Relaxed structures: Zr3W3Al2C4

In Zr3W3Al2C4, one Zr atom in 12 (6-fold site) was replaced by V or Hf. All runs used one cell of 48 atoms, in which the atoms and the lattice relaxed.

Zr3W3Al2C4 (P-3m1), relaxed in r2SCAN (our DFT code):
{"group": "P-3m1", "cell": {"a": 3.139, "c": 19.317}, "sites": [["Al", "2c", 0, 0, 0.244], ["C", "2d", "1/3", "2/3", 0.564], ["C", "2d", "1/3", "2/3", 0.9256], ["W", "1b", 0, 0, 0.5], ["W", "2d", "1/3", "2/3", 0.1344], ["Zr", "1a", 0, 0, 0], ["Zr", "2d", "1/3", "2/3", 0.3677]]}

Zr3W3Al2C4 (P-3m1), relaxed in PBEsol (our DFT code):
{"group": "P-3m1", "cell": {"a": 3.12, "c": 19.23}, "sites": [["Al", "2c", 0, 0, 0.2444], ["C", "2d", "1/3", "2/3", 0.5641], ["C", "2d", "1/3", "2/3", 0.9258], ["W", "1b", 0, 0, 0.5], ["W", "2d", "1/3", "2/3", 0.1341], ["Zr", "1a", 0, 0, 0], ["Zr", "2d", "1/3", "2/3", 0.3681]]}

Zr3W3Al2C4 (P-3m1), relaxed in SG4 (VASP):
{"group": "P-3m1", "cell": {"a": 3.118, "c": 19.245}, "sites": [["Al", "2c", 0, 0, 0.2444], ["C", "2d", "1/3", "2/3", 0.5641], ["C", "2d", "1/3", "2/3", 0.9259], ["W", "1b", 0, 0, 0.5], ["W", "2d", "1/3", "2/3", 0.134], ["Zr", "1a", 0, 0, 0], ["Zr", "2d", "1/3", "2/3", 0.3682]]}

Zr3W3Al2C4 (P-3m1), relaxed in HSE06 (our DFT code):
{"group": "P-3m1", "cell": {"a": 3.126, "c": 19.25}, "sites": [["Al", "2c", 0, 0, 0.2441], ["C", "2d", "1/3", "2/3", 0.5641], ["C", "2d", "1/3", "2/3", 0.926], ["W", "1b", 0, 0, 0.5], ["W", "2d", "1/3", "2/3", 0.1342], ["Zr", "1a", 0, 0, 0], ["Zr", "2d", "1/3", "2/3", 0.3683]]}

V substituting for Zr (6-fold site) in Zr3W3Al2C4 (P-3m1), 1 in 12, relaxed in r2SCAN (our DFT code):
{"group": "P-3m1", "cell": {"a": 6.251, "c": 19.256}, "sites": [["Al", "2c", 0, 0, 0.2427], ["Al", "6i", 0.0025, 0.5012, 0.7578], ["C", "2d", "1/3", "2/3", 0.0735], ["C", "2d", "1/3", "2/3", 0.4357], ["C", "6i", 0.1608, 0.3217, 0.9288], ["C", "6i", 0.1666, 0.3331, 0.5643], ["V", "1a", 0, 0, 0], ["W", "1b", 0, 0, 0.5], ["W", "2d", "1/3", "2/3", 0.8693], ["W", "3f", 0, 0.5, 0.5], ["W", "6i", 0.1645, 0.329, 0.1324], ["Zr", "2d", "1/3", "2/3", 0.6331], ["Zr", "3e", 0, 0.5, 0], ["Zr", "6i", 0.1667, 0.3333, 0.3666]]}

V substituting for Zr (6-fold site) in Zr3W3Al2C4 (P-3m1), 1 in 12, relaxed in PBEsol (our DFT code):
{"group": "P-3m1", "cell": {"a": 6.212, "c": 19.171}, "sites": [["Al", "2c", 0, 0, 0.2432], ["Al", "6i", 0.0028, 0.5014, 0.7574], ["C", "2d", "1/3", "2/3", 0.0734], ["C", "2d", "1/3", "2/3", 0.4355], ["C", "6i", 0.1607, 0.3214, 0.9292], ["C", "6i", 0.1666, 0.3331, 0.5645], ["V", "1a", 0, 0, 0], ["W", "1b", 0, 0, 0.5], ["W", "2d", "1/3", "2/3", 0.8698], ["W", "3f", 0, 0.5, 0.5], ["W", "6i", 0.1647, 0.3294, 0.1322], ["Zr", "2d", "1/3", "2/3", 0.6327], ["Zr", "3e", 0, 0.5, 0], ["Zr", "6i", 0.1667, 0.3333, 0.3669]]}

V substituting for Zr (6-fold site) in Zr3W3Al2C4 (P-3m1), 1 in 12, relaxed in SG4 (VASP):
{"group": "P-3m1", "cell": {"a": 6.21, "c": 19.186}, "sites": [["Al", "2c", 0, 0, 0.2432], ["Al", "6i", 0.0022, 0.5011, 0.7574], ["C", "2d", "1/3", "2/3", 0.0732], ["C", "2d", "1/3", "2/3", 0.4355], ["C", "6i", 0.1608, 0.3216, 0.9293], ["C", "6i", 0.1666, 0.3332, 0.5644], ["V", "1a", 0, 0, 0], ["W", "1b", 0, 0, 0.5], ["W", "2d", "1/3", "2/3", 0.8698], ["W", "3f", 0, 0.5, 0.5], ["W", "6i", 0.1647, 0.3295, 0.1321], ["Zr", "2d", "1/3", "2/3", 0.6327], ["Zr", "3e", 0, 0.5, 0], ["Zr", "6i", 0.1667, 0.3333, 0.367]]}

V substituting for Zr (6-fold site) in Zr3W3Al2C4 (P-3m1), 1 in 12, relaxed in HSE06 (our DFT code):
{"group": "P-3m1", "cell": {"a": 6.225, "c": 19.183}, "sites": [["Al", "2c", 0, 0, 0.2428], ["Al", "6i", 0.0023, 0.5012, 0.7578], ["C", "2d", "1/3", "2/3", 0.0731], ["C", "2d", "1/3", "2/3", 0.4356], ["C", "6i", 0.1605, 0.3209, 0.9293], ["C", "6i", 0.1666, 0.3331, 0.5644], ["V", "1a", 0, 0, 0], ["W", "1b", 0, 0, 0.5], ["W", "2d", "1/3", "2/3", 0.8697], ["W", "3f", 0, 0.5, 0.5], ["W", "6i", 0.1645, 0.3291, 0.1322], ["Zr", "2d", "1/3", "2/3", 0.6325], ["Zr", "3e", 0, 0.5, 0], ["Zr", "6i", 0.1667, 0.3333, 0.3671]]}

Hf substituting for Zr (6-fold site) in Zr3W3Al2C4 (P-3m1), 1 in 12, relaxed in r2SCAN (our DFT code):
{"group": "P-3m1", "cell": {"a": 6.273, "c": 19.313}, "sites": [["Al", "2c", 0, 0, 0.2438], ["Al", "6i", 0.0003, 0.5002, 0.7563], ["C", "2d", "1/3", "2/3", 0.0743], ["C", "2d", "1/3", "2/3", 0.436], ["C", "6i", 0.1655, 0.3309, 0.9263], ["C", "6i", 0.1667, 0.3333, 0.564], ["Hf", "1a", 0, 0, 0], ["W", "1b", 0, 0, 0.5], ["W", "2d", "1/3", "2/3", 0.8661], ["W", "3f", 0, 0.5, 0.5], ["W", "6i", 0.1666, 0.3331, 0.1342], ["Zr", "2d", "1/3", "2/3", 0.6324], ["Zr", "3e", 0, 0.5, 0], ["Zr", "6i", 0.1667, 0.3334, 0.3675]]}

Hf substituting for Zr (6-fold site) in Zr3W3Al2C4 (P-3m1), 1 in 12, relaxed in PBEsol (our DFT code):
{"group": "P-3m1", "cell": {"a": 6.235, "c": 19.23}, "sites": [["Al", "2c", 0, 0, 0.2443], ["Al", "6i", 0.0009, 0.5005, 0.7558], ["C", "2d", "1/3", "2/3", 0.0742], ["C", "2d", "1/3", "2/3", 0.4358], ["C", "6i", 0.1656, 0.3311, 0.9264], ["C", "6i", 0.1666, 0.3333, 0.5641], ["Hf", "1a", 0, 0, 0], ["W", "1b", 0, 0, 0.5], ["W", "2d", "1/3", "2/3", 0.8665], ["W", "3f", 0, 0.5, 0.5], ["W", "6i", 0.1666, 0.3332, 0.134], ["Zr", "2d", "1/3", "2/3", 0.6319], ["Zr", "3e", 0, 0.5, 0], ["Zr", "6i", 0.1667, 0.3333, 0.368]]}

Hf substituting for Zr (6-fold site) in Zr3W3Al2C4 (P-3m1), 1 in 12, relaxed in SG4 (VASP):
{"group": "P-3m1", "cell": {"a": 6.231, "c": 19.246}, "sites": [["Al", "2c", 0, 0, 0.2444], ["Al", "6i", 0.0008, 0.5004, 0.7558], ["C", "2d", "1/3", "2/3", 0.074], ["C", "2d", "1/3", "2/3", 0.4359], ["C", "6i", 0.1655, 0.3311, 0.9266], ["C", "6i", 0.1666, 0.3333, 0.5641], ["Hf", "1a", 0, 0, 0], ["W", "1b", 0, 0, 0.5], ["W", "2d", "1/3", "2/3", 0.8665], ["W", "3f", 0, 0.5, 0.5], ["W", "6i", 0.1666, 0.3332, 0.1339], ["Zr", "2d", "1/3", "2/3", 0.6319], ["Zr", "3e", 0, 0.5, 0], ["Zr", "6i", "1/6", 0.3333, 0.368]]}

Hf substituting for Zr (6-fold site) in Zr3W3Al2C4 (P-3m1), 1 in 12, relaxed in HSE06 (our DFT code):
{"group": "P-3m1", "cell": {"a": 6.248, "c": 19.251}, "sites": [["Al", "2c", 0, 0, 0.244], ["Al", "6i", 0.0005, 0.5003, 0.2439], ["C", "2d", "1/3", "2/3", 0.074], ["C", "2d", "1/3", "2/3", 0.4359], ["C", "6i", 0.1658, 0.3317, 0.9265], ["C", "6i", 0.1667, 0.3334, 0.5641], ["Hf", "1a", 0, 0, 0], ["W", "1b", 0, 0, 0.5], ["W", "2d", "1/3", "2/3", 0.8661], ["W", "3f", 0, 0.5, 0.5], ["W", "6i", 0.1666, 0.3331, 0.1341], ["Zr", "2d", "1/3", "2/3", 0.6318], ["Zr", "3e", 0, 0.5, 0], ["Zr", "6i", 0.1667, 0.3334, 0.3683]]}
